Relaxed structures: BaFe2TiO6

In BaFe2TiO6, every Ti atom was replaced by Zr, Nb or Sn. Each began in the structure of BaFe2TiO6, and the atoms and the lattice relaxed within its symmetry.

BaFe2TiO6 (R3), spin-polarized, relaxed in PBEsol (VASP):
{"group": "R3", "cell": {"a": 5.296, "c": 14.198}, "sites": [["Ba", "3a", 0, 0, 0.4899], ["Fe", "3a", 0, 0, 0.2525], ["Fe", "3a", 0, 0, 0.7415], ["O", "9b", 0.0118, 0.3427, 0.3383], ["O", "9b", 0.0224, 0.5373, 0.517], ["Ti", "3a", 0, 0, 0.9502]]}

BaFe2ZrO6 (R3), spin-polarized, relaxed in PBEsol (VASP):
{"group": "R3", "cell": {"a": 5.419, "c": 14.163}, "sites": [["Ba", "3a", 0, 0, 0.5096], ["Fe", "3a", 0, 0, 0.2575], ["Fe", "3a", 0, 0, 0.7506], ["O", "9b", 0.0054, 0.3689, 0.9946], ["O", "9b", 0.1461, 0.794, 0.8185], ["Zr", "3a", 0, 0, 0.0428]]}

BaFe2SnO6 (R3), held on the lattice of BaFe2TiO6, spin-polarized, relaxed in PBEsol (VASP):
{"group": "R3", "cell": {"a": 5.296, "c": 14.198}, "sites": [["Ba", "3a", 0, 0, 0.491], ["Fe", "3a", 0, 0, 0.2508], ["Fe", "3a", 0, 0, 0.7434], ["O", "9b", 0.0143, 0.5336, 0.5132], ["O", "9b", 0.0311, 0.3352, 0.3403], ["Sn", "3a", 0, 0, 0.9544]]}
